Relaxed structures: In2NAs

In In2NAs, every As atom was replaced by P or Sb. Each began in the structure of In2NAs, and the atoms and the lattice relaxed within its symmetry.

In2NAs (P3m1), relaxed in r2SCAN (our DFT code):
{"group": "P3m1", "cell": {"a": 3.902, "c": 19.526}, "sites": [["As", "1a", 0, 0, 0.3081], ["As", "1c", "2/3", "1/3", 0.115], ["As", "1c", "2/3", "1/3", 0.7792], ["In", "1a", 0, 0, 0.1747], ["In", "1a", 0, 0, 0.506], ["In", "1a", 0, 0, 0.8399], ["In", "1c", "2/3", "1/3", 0.3686], ["In", "1c", "2/3", "1/3", 0.6427], ["In", "1c", "2/3", "1/3", 0.9786], ["N", "1a", 0, 0, 0.6163], ["N", "1a", 0, 0, 0.9511], ["N", "1c", "2/3", "1/3", 0.4797]]}

In2NAs (P3m1), relaxed in GAM (VASP):
{"group": "P3m1", "cell": {"a": 4.016, "c": 19.965}, "sites": [["As", "1a", 0, 0, 0.3083], ["As", "1c", "2/3", "1/3", 0.1168], ["As", "1c", "2/3", "1/3", 0.7812], ["In", "1a", 0, 0, 0.1738], ["In", "1a", 0, 0, 0.506], ["In", "1a", 0, 0, 0.8396], ["In", "1c", "2/3", "1/3", 0.3667], ["In", "1c", "2/3", "1/3", 0.6441], ["In", "1c", "2/3", "1/3", 0.9799], ["N", "1a", 0, 0, 0.6157], ["N", "1a", 0, 0, 0.9505], ["N", "1c", "2/3", "1/3", 0.4774]]}

In2NAs (P3m1), relaxed in r2SCAN+SOC (our DFT code):
{"group": "P3m1", "cell": {"a": 3.9, "c": 19.525}, "sites": [["As", "1a", 0, 0, 0.3081], ["As", "1c", "2/3", "1/3", 0.1149], ["As", "1c", "2/3", "1/3", 0.7792], ["In", "1a", 0, 0, 0.1747], ["In", "1a", 0, 0, 0.506], ["In", "1a", 0, 0, 0.8399], ["In", "1c", "2/3", "1/3", 0.3686], ["In", "1c", "2/3", "1/3", 0.6427], ["In", "1c", "2/3", "1/3", 0.9786], ["N", "1a", 0, 0, 0.6163], ["N", "1a", 0, 0, 0.9511], ["N", "1c", "2/3", "1/3", 0.4797]]}

In2NAs (P3m1), relaxed in HSE06 (our DFT code):
{"group": "P3m1", "cell": {"a": 3.897, "c": 19.482}, "sites": [["As", "1a", 0, 0, 0.3082], ["As", "1c", "2/3", "1/3", 0.115], ["As", "1c", "2/3", "1/3", 0.7794], ["In", "1a", 0, 0, 0.1746], ["In", "1a", 0, 0, 0.5062], ["In", "1a", 0, 0, 0.8398], ["In", "1c", "2/3", "1/3", 0.3684], ["In", "1c", "2/3", "1/3", 0.643], ["In", "1c", "2/3", "1/3", 0.9787], ["N", "1a", 0, 0, 0.6163], ["N", "1a", 0, 0, 0.9509], ["N", "1c", "2/3", "1/3", 0.4795]]}

In2NP (P3m1), relaxed in GAM (VASP):
{"group": "P3m1", "cell": {"a": 3.919, "c": 19.215}, "sites": [["In", "1a", 0, 0, 0.1715], ["In", "1a", 0, 0, 0.5047], ["In", "1a", 0, 0, 0.8373], ["In", "1c", "2/3", "1/3", 0.3574], ["In", "1c", "2/3", "1/3", 0.6508], ["In", "1c", "2/3", "1/3", 0.9853], ["N", "1a", 0, 0, 0.6189], ["N", "1a", 0, 0, 0.9527], ["N", "1c", "2/3", "1/3", 0.4729], ["P", "1a", 0, 0, 0.3044], ["P", "1c", "2/3", "1/3", 0.1192], ["P", "1c", "2/3", "1/3", 0.7849]]}

In2NP (P3m1), relaxed in r2SCAN+SOC (our DFT code):
{"group": "P3m1", "cell": {"a": 3.847, "c": 19.023}, "sites": [["In", "1a", 0, 0, 0.1729], ["In", "1a", 0, 0, 0.5049], ["In", "1a", 0, 0, 0.8382], ["In", "1c", "2/3", "1/3", 0.3619], ["In", "1c", "2/3", "1/3", 0.6475], ["In", "1c", "2/3", "1/3", 0.9825], ["N", "1a", 0, 0, 0.6182], ["N", "1a", 0, 0, 0.9524], ["N", "1c", "2/3", "1/3", 0.4763], ["P", "1a", 0, 0, 0.3058], ["P", "1c", "2/3", "1/3", 0.1172], ["P", "1c", "2/3", "1/3", 0.7822]]}

In2NP (P3m1), relaxed in HSE06 (our DFT code):
{"group": "P3m1", "cell": {"a": 3.841, "c": 18.986}, "sites": [["In", "1a", 0, 0, 0.1728], ["In", "1a", 0, 0, 0.5051], ["In", "1a", 0, 0, 0.8381], ["In", "1c", "2/3", "1/3", 0.3619], ["In", "1c", "2/3", "1/3", 0.6477], ["In", "1c", "2/3", "1/3", 0.9826], ["N", "1a", 0, 0, 0.6181], ["N", "1a", 0, 0, 0.9523], ["N", "1c", "2/3", "1/3", 0.4761], ["P", "1a", 0, 0, 0.3059], ["P", "1c", "2/3", "1/3", 0.1172], ["P", "1c", "2/3", "1/3", 0.7823]]}

In2NSb (P3m1), unstable to distortion according to a learned potential, relaxed in r2SCAN (our DFT code):
{"group": "P3m1", "cell": {"a": 3.428, "c": 26.935}, "sites": [["In", "1a", 0, 0, 0.1916], ["In", "1a", 0, 0, 0.5173], ["In", "1a", 0, 0, 0.8687], ["In", "1c", "2/3", "1/3", 0.4068], ["In", "1c", "2/3", "1/3", 0.6278], ["In", "1c", "2/3", "1/3", 0.9801], ["N", "1a", 0, 0, 0.5962], ["N", "1a", 0, 0, 0.9519], ["N", "1c", "2/3", "1/3", 0.4869], ["Sb", "1a", 0, 0, 0.31], ["Sb", "1c", "2/3", "1/3", 0.089], ["Sb", "1c", "2/3", "1/3", 0.7336]]}

In2NSb (P3m1), unstable to distortion according to a learned potential, relaxed in PBEsol (our DFT code):
{"group": "P3m1", "cell": {"a": 3.427, "c": 25.984}, "sites": [["In", "1a", 0, 0, 0.1903], ["In", "1a", 0, 0, 0.519], ["In", "1a", 0, 0, 0.8599], ["In", "1c", "2/3", "1/3", 0.4052], ["In", "1c", "2/3", "1/3", 0.6332], ["In", "1c", "2/3", "1/3", 0.9754], ["N", "1a", 0, 0, 0.6006], ["N", "1a", 0, 0, 0.9469], ["N", "1c", "2/3", "1/3", 0.4876], ["Sb", "1a", 0, 0, 0.3104], ["Sb", "1c", "2/3", "1/3", 0.0884], ["Sb", "1c", "2/3", "1/3", 0.743]]}

In2NSb (P3m1), unstable to distortion according to a learned potential, relaxed in GAM (VASP):
{"group": "P3m1", "cell": {"a": 3.528, "c": 27.881}, "sites": [["In", "1a", 0, 0, 0.1887], ["In", "1a", 0, 0, 0.5157], ["In", "1a", 0, 0, 0.8719], ["In", "1c", "2/3", "1/3", 0.4083], ["In", "1c", "2/3", "1/3", 0.6234], ["In", "1c", "2/3", "1/3", 0.9809], ["N", "1a", 0, 0, 0.5931], ["N", "1a", 0, 0, 0.9554], ["N", "1c", "2/3", "1/3", 0.4868], ["Sb", "1a", 0, 0, 0.3178], ["Sb", "1c", "2/3", "1/3", 0.0908], ["Sb", "1c", "2/3", "1/3", 0.7273]]}

In2NSb (P3m1), unstable to distortion according to a learned potential, relaxed in r2SCAN+SOC (our DFT code):
{"group": "P3m1", "cell": {"a": 3.422, "c": 27.108}, "sites": [["In", "1a", 0, 0, 0.1941], ["In", "1a", 0, 0, 0.5183], ["In", "1a", 0, 0, 0.8678], ["In", "1c", "2/3", "1/3", 0.4084], ["In", "1c", "2/3", "1/3", 0.6281], ["In", "1c", "2/3", "1/3", 0.9785], ["N", "1a", 0, 0, 0.5968], ["N", "1a", 0, 0, 0.9499], ["N", "1c", "2/3", "1/3", 0.4881], ["Sb", "1a", 0, 0, 0.3107], ["Sb", "1c", "2/3", "1/3", 0.0861], ["Sb", "1c", "2/3", "1/3", 0.7333]]}

In2NSb (P3m1), unstable to distortion according to a learned potential, relaxed in HSE06 (our DFT code):
{"group": "P3m1", "cell": {"a": 3.422, "c": 26.812}, "sites": [["In", "1a", 0, 0, 0.1911], ["In", "1a", 0, 0, 0.5178], ["In", "1a", 0, 0, 0.8675], ["In", "1c", "2/3", "1/3", 0.4074], ["In", "1c", "2/3", "1/3", 0.6282], ["In", "1c", "2/3", "1/3", 0.979], ["N", "1a", 0, 0, 0.5969], ["N", "1a", 0, 0, 0.9512], ["N", "1c", "2/3", "1/3", 0.4875], ["Sb", "1a", 0, 0, 0.3103], ["Sb", "1c", "2/3", "1/3", 0.0886], ["Sb", "1c", "2/3", "1/3", 0.7344]]}

In2NSb (P3m1), held on the lattice of In2NAs, relaxed in r2SCAN (our DFT code):
{"group": "P3m1", "cell": {"a": 3.901, "c": 19.526}, "sites": [["In", "1a", 0, 0, 0.1786], ["In", "1a", 0, 0, 0.507], ["In", "1a", 0, 0, 0.8423], ["In", "1c", "2/3", "1/3", 0.3852], ["In", "1c", "2/3", "1/3", 0.6283], ["In", "1c", "2/3", "1/3", 0.9678], ["N", "1a", 0, 0, 0.6148], ["N", "1a", 0, 0, 0.9503], ["N", "1c", "2/3", "1/3", 0.4941], ["Sb", "1a", 0, 0, 0.314], ["Sb", "1c", "2/3", "1/3", 0.108], ["Sb", "1c", "2/3", "1/3", 0.7694]]}

In2NSb (P3m1), held on the lattice of In2NAs, relaxed in PBEsol (our DFT code):
{"group": "P3m1", "cell": {"a": 3.876, "c": 19.546}, "sites": [["In", "1a", 0, 0, 0.1789], ["In", "1a", 0, 0, 0.5074], ["In", "1a", 0, 0, 0.8425], ["In", "1c", "2/3", "1/3", 0.3886], ["In", "1c", "2/3", "1/3", 0.6267], ["In", "1c", "2/3", "1/3", 0.9656], ["N", "1a", 0, 0, 0.6157], ["N", "1a", 0, 0, 0.9501], ["N", "1c", "2/3", "1/3", 0.4976], ["Sb", "1a", 0, 0, 0.3142], ["Sb", "1c", "2/3", "1/3", 0.1053], ["Sb", "1c", "2/3", "1/3", 0.7675]]}

In2NSb (P3m1), held on the lattice of In2NAs, relaxed in GAM (VASP):
{"group": "P3m1", "cell": {"a": 4.016, "c": 19.966}, "sites": [["In", "1a", 0, 0, 0.1778], ["In", "1a", 0, 0, 0.5069], ["In", "1a", 0, 0, 0.8423], ["In", "1c", "2/3", "1/3", 0.383], ["In", "1c", "2/3", "1/3", 0.6302], ["In", "1c", "2/3", "1/3", 0.9693], ["N", "1a", 0, 0, 0.6137], ["N", "1a", 0, 0, 0.9497], ["N", "1c", "2/3", "1/3", 0.4911], ["Sb", "1a", 0, 0, 0.3143], ["Sb", "1c", "2/3", "1/3", 0.1101], ["Sb", "1c", "2/3", "1/3", 0.7716]]}

In2NSb (P3m1), held on the lattice of In2NAs, relaxed in r2SCAN+SOC (our DFT code):
{"group": "P3m1", "cell": {"a": 3.9, "c": 19.525}, "sites": [["In", "1a", 0, 0, 0.1786], ["In", "1a", 0, 0, 0.5071], ["In", "1a", 0, 0, 0.8423], ["In", "1c", "2/3", "1/3", 0.3853], ["In", "1c", "2/3", "1/3", 0.6284], ["In", "1c", "2/3", "1/3", 0.9677], ["N", "1a", 0, 0, 0.6148], ["N", "1a", 0, 0, 0.9503], ["N", "1c", "2/3", "1/3", 0.4942], ["Sb", "1a", 0, 0, 0.314], ["Sb", "1c", "2/3", "1/3", 0.1079], ["Sb", "1c", "2/3", "1/3", 0.7694]]}

In2NSb (P3m1), held on the lattice of In2NAs, relaxed in HSE06 (our DFT code):
{"group": "P3m1", "cell": {"a": 3.897, "c": 19.483}, "sites": [["In", "1a", 0, 0, 0.1785], ["In", "1a", 0, 0, 0.5071], ["In", "1a", 0, 0, 0.8422], ["In", "1c", "2/3", "1/3", 0.3845], ["In", "1c", "2/3", "1/3", 0.6289], ["In", "1c", "2/3", "1/3", 0.9684], ["N", "1a", 0, 0, 0.6148], ["N", "1a", 0, 0, 0.9501], ["N", "1c", "2/3", "1/3", 0.4932], ["Sb", "1a", 0, 0, 0.314], ["Sb", "1c", "2/3", "1/3", 0.1084], ["Sb", "1c", "2/3", "1/3", 0.7699]]}
